Relaxed structures: Ni2Al3

In Ni2Al3, a fraction x of the Ni atoms was replaced by Cu. Every composition used one cell of 10 atoms with 4 of these sites, and the atoms and the lattice relaxed.

Ni2Al3 (I4/mmm), relaxed in OFR2 (VASP):
{"group": "I4/mmm", "cell": {"a": 2.965, "c": 14.091}, "sites": [["Al", "2a", 0, 0, 0], ["Al", "4e", 0, 0, 0.1899], ["Ni", "4e", 0, 0, 0.3979]]}

Ni2Al3 (started in I4/mmm), relaxed in HISS (our DFT code):
{"group": "Fmmm", "cell": {"a": 4.171, "b": 4.172, "c": 14.201}, "sites": [["Al", "4a", 0, 0, 0], ["Al", "8i", 0, 0, 0.1888], ["Ni", "8i", 0, 0, 0.3972]]}

CuNi3Al6 (Amm2), relaxed in PBEsol (our DFT code):
{"group": "Amm2", "cell": {"a": 4.23, "b": 4.232, "c": 14.225}, "sites": [["Al", "2a", 0, 0, 0.0015], ["Al", "2a", 0, 0, 0.1878], ["Al", "2a", 0, 0, 0.8083], ["Al", "2b", 0.5, 0, 0.3086], ["Al", "2b", 0.5, 0, 0.5021], ["Al", "2b", 0.5, 0, 0.69], ["Cu", "2a", 0, 0, 0.4012], ["Ni", "2a", 0, 0, 0.6031], ["Ni", "2b", 0.5, 0, 0.1018], ["Ni", "2b", 0.5, 0, 0.8956]]}

CuNi3Al6 (Amm2), relaxed in OFR2 (VASP):
{"group": "Amm2", "cell": {"a": 4.22, "b": 4.221, "c": 14.187}, "sites": [["Al", "2a", 0, 0, 0.0015], ["Al", "2a", 0, 0, 0.1882], ["Al", "2a", 0, 0, 0.8079], ["Al", "2b", 0.5, 0, 0.3083], ["Al", "2b", 0.5, 0, 0.5021], ["Al", "2b", 0.5, 0, 0.6903], ["Cu", "2a", 0, 0, 0.4011], ["Ni", "2a", 0, 0, 0.6031], ["Ni", "2b", 0.5, 0, 0.102], ["Ni", "2b", 0.5, 0, 0.8955]]}

CuNi3Al6 (Amm2), relaxed in HSE06 (our DFT code):
{"group": "Amm2", "cell": {"a": 4.235, "b": 4.237, "c": 14.293}, "sites": [["Al", "2a", 0, 0, 0.002], ["Al", "2a", 0, 0, 0.1873], ["Al", "2a", 0, 0, 0.8079], ["Al", "2b", 0.5, 0, 0.3083], ["Al", "2b", 0.5, 0, 0.5026], ["Al", "2b", 0.5, 0, 0.6896], ["Cu", "2a", 0, 0, 0.4012], ["Ni", "2a", 0, 0, 0.6037], ["Ni", "2b", 0.5, 0, 0.103], ["Ni", "2b", 0.5, 0, 0.8943]]}

CuNi3Al6 (Amm2), relaxed in HISS (our DFT code):
{"group": "Amm2", "cell": {"a": 4.208, "b": 4.21, "c": 14.3}, "sites": [["Al", "2a", 0, 0, 0.0022], ["Al", "2a", 0, 0, 0.1871], ["Al", "2a", 0, 0, 0.808], ["Al", "2b", 0.5, 0, 0.3084], ["Al", "2b", 0.5, 0, 0.5027], ["Al", "2b", 0.5, 0, 0.6894], ["Cu", "2a", 0, 0, 0.4013], ["Ni", "2a", 0, 0, 0.6037], ["Ni", "2b", 0.5, 0, 0.103], ["Ni", "2b", 0.5, 0, 0.8942]]}

CuNiAl3 (Cmcm), unstable to distortion according to a learned potential, relaxed in PBEsol (our DFT code):
{"group": "Cmcm", "cell": {"a": 3.941, "b": 16.955, "c": 3.942}, "sites": [["Al", "4c", 0, 0.063, 0.75], ["Al", "4c", 0, 0.2501, 0.75], ["Al", "4c", 0, 0.4356, 0.75], ["Cu", "4c", 0, 0.1578, 0.25], ["Ni", "4c", 0, 0.3426, 0.25]]}

CuNiAl3 (Cmcm), unstable to distortion according to a learned potential, relaxed in OFR2 (VASP):
{"group": "Cmcm", "cell": {"a": 3.922, "b": 16.975, "c": 3.923}, "sites": [["Al", "4c", 0, 0.0621, 0.75], ["Al", "4c", 0, 0.2501, 0.75], ["Al", "4c", 0, 0.4365, 0.75], ["Cu", "4c", 0, 0.1572, 0.25], ["Ni", "4c", 0, 0.3432, 0.25]]}

CuNiAl3 (Cmcm), unstable to distortion according to a learned potential, relaxed in HSE06 (our DFT code):
{"group": "Cmcm", "cell": {"a": 3.961, "b": 17.001, "c": 3.965}, "sites": [["Al", "4c", 0, 0.0629, 0.75], ["Al", "4c", 0, 0.2501, 0.75], ["Al", "4c", 0, 0.4352, 0.75], ["Cu", "4c", 0, 0.1578, 0.25], ["Ni", "4c", 0, 0.3429, 0.25]]}

CuNiAl3 (Cmcm), unstable to distortion according to a learned potential, relaxed in HISS (our DFT code) (doubtful: it relaxed to a cell whose proportions differ from the given one's by over 8%):
{"group": "Cmcm", "cell": {"a": 4.13, "b": 15.316, "c": 4.129}, "sites": [["Al", "4c", 0, 0.0614, 0.75], ["Al", "4c", 0, 0.2502, 0.75], ["Al", "4c", 0, 0.4379, 0.75], ["Cu", "4c", 0, 0.3435, 0.25], ["Ni", "4c", 0, 0.1532, 0.25]]}

Cu3NiAl6 (Amm2), unstable to distortion according to a learned potential, relaxed in OFR2 (VASP):
{"group": "Amm2", "cell": {"a": 3.871, "b": 3.874, "c": 17.813}, "sites": [["Al", "2a", 0, 0, 0.1918], ["Al", "2a", 0, 0, 0.813], ["Al", "2a", 0, 0, 0.9966], ["Al", "2b", 0.5, 0, 0.3126], ["Al", "2b", 0.5, 0, 0.4968], ["Al", "2b", 0.5, 0, 0.6907], ["Cu", "2a", 0, 0, 0.4049], ["Cu", "2a", 0, 0, 0.5941], ["Cu", "2b", 0.5, 0, 0.0937], ["Ni", "2b", 0.5, 0, 0.9058]]}

Cu3NiAl6 (Amm2), unstable to distortion according to a learned potential, relaxed in HSE06 (our DFT code):
{"group": "Amm2", "cell": {"a": 3.906, "b": 3.908, "c": 18.027}, "sites": [["Al", "2a", 0, 0, 0.1927], ["Al", "2a", 0, 0, 0.8139], ["Al", "2a", 0, 0, 0.9953], ["Al", "2b", 0.5, 0, 0.3134], ["Al", "2b", 0.5, 0, 0.4957], ["Al", "2b", 0.5, 0, 0.6912], ["Cu", "2a", 0, 0, 0.4048], ["Cu", "2a", 0, 0, 0.5938], ["Cu", "2b", 0.5, 0, 0.0933], ["Ni", "2b", 0.5, 0, 0.906]]}

Cu3NiAl6 (Amm2), unstable to distortion according to a learned potential, relaxed in HISS (our DFT code):
{"group": "Amm2", "cell": {"a": 3.898, "b": 3.9, "c": 17.935}, "sites": [["Al", "2a", 0, 0, 0.1927], ["Al", "2a", 0, 0, 0.8142], ["Al", "2a", 0, 0, 0.9951], ["Al", "2b", 0.5, 0, 0.3136], ["Al", "2b", 0.5, 0, 0.4954], ["Al", "2b", 0.5, 0, 0.6913], ["Cu", "2a", 0, 0, 0.4048], ["Cu", "2a", 0, 0, 0.5937], ["Cu", "2b", 0.5, 0, 0.0932], ["Ni", "2b", 0.5, 0, 0.9061]]}

Cu2Al3 (Fmmm), relaxed in r2SCAN (our DFT code):
{"group": "Fmmm", "cell": {"a": 3.881, "b": 3.883, "c": 18.283}, "sites": [["Al", "4a", 0, 0, 0], ["Al", "8i", 0, 0, 0.1902], ["Cu", "8i", 0, 0, 0.4051]]}

Cu2Al3 (Fmmm), relaxed in PBEsol (our DFT code):
{"group": "Fmmm", "cell": {"a": 3.89, "b": 3.892, "c": 18.218}, "sites": [["Al", "4a", 0, 0, 0], ["Al", "8i", 0, 0, 0.1893], ["Cu", "8i", 0, 0, 0.4056]]}

Cu2Al3 (started in Fmmm), relaxed in OFR2 (VASP):
{"group": "I4/mmm", "cell": {"a": 2.737, "c": 18.25}, "sites": [["Al", "2a", 0, 0, 0], ["Al", "4e", 0, 0, 0.1902], ["Cu", "4e", 0, 0, 0.4051]]}

Cu2Al3 (Fmmm), relaxed in HSE06 (our DFT code):
{"group": "Fmmm", "cell": {"a": 3.901, "b": 3.908, "c": 18.619}, "sites": [["Al", "4a", 0, 0, 0], ["Al", "8i", 0, 0, 0.1907], ["Cu", "8i", 0, 0, 0.4052]]}

Cu2Al3 (Fmmm), relaxed in HISS (our DFT code):
{"group": "Fmmm", "cell": {"a": 3.885, "b": 3.893, "c": 18.615}, "sites": [["Al", "4a", 0, 0, 0], ["Al", "8i", 0, 0, 0.191], ["Cu", "8i", 0, 0, 0.405]]}
